Orthorhombic TbSBr from first principles

This crystal was modelled from DySBr (Pmmn) by replacing Dy by Tb.

The geometry is from rVV10 (our DFT code, 420 eV cutoff) under symmetry constraints. Values from r2SCAN+D3(BJ) (VASP) follow a separate relaxation.

Computing times, on virtual CPUs of a shared AMD EPYC server
Method | k-points | One run
rVV10 (our DFT code) | 9×7×5 | 78 s on 2 CPUs
r2SCAN+D3(BJ) (VASP) | 9×7×5 | not given
HSE06+D3(BJ) (our DFT code) | 9×7×5 | 11 min on 12 CPUs
One run is the wall time to compute the 6-atom cell from scratch, at fixed geometry with those k-points, plus any analysis of its bands, orbitals and charges, which differs between methods.

The formation energy's elemental references include the Br2 molecule and the S8 molecule. rVV10: Without U the 4f levels lie too near the Fermi level. r2SCAN+D3(BJ): Without U the 4f levels lie too near the Fermi level. The density of states is a broadened average over interpolated bands, and can be 20% or more from the value at the Fermi level itself. Bulk TbSBr was computed with parallel spins. At its relaxed geometry under rVV10, the lower of two antiparallel starts ends about 165 meV per magnetic atom lower, so the moment, gap and stability given are not the ground state's. The geometry comes from the rVV10 functional, which tends to make lattice constants too large, by up to about 3%.

The crystal is orthorhombic (Pmmn). Its primitive cell in POSCAR format:
TbSBr
1.0
4.1288 0 0
0 5.4122 0
0 0 7.9176
S Br Tb
2 2 2
Direct
0 0.5 0.0876
0.5 0 0.9124
0 0.5 0.6045
0.5 0 0.3955
0 0 0.1473
0.5 0.5 0.8527

Property | Method and value
Band gap (eV) | rVV10 gives 0.00, r2SCAN+D3(BJ) gives 1.29
Formation energy (eV/atom) | rVV10 gives −2.170, r2SCAN+D3(BJ) gives −2.476
Spin moment per atom (μB) | rVV10 gives 2.00, r2SCAN+D3(BJ) gives 2.00
Volume per atom (Å³) | rVV10 gives 29.49, r2SCAN+D3(BJ) gives 29.33
Density of states at E_F (states/eV per atom) | rVV10 gives 1.86

It has no band gap in rVV10, and the states at the Fermi level are mainly Tb f. r2SCAN-L in the program VASP has no result, as it failed a test of convergence.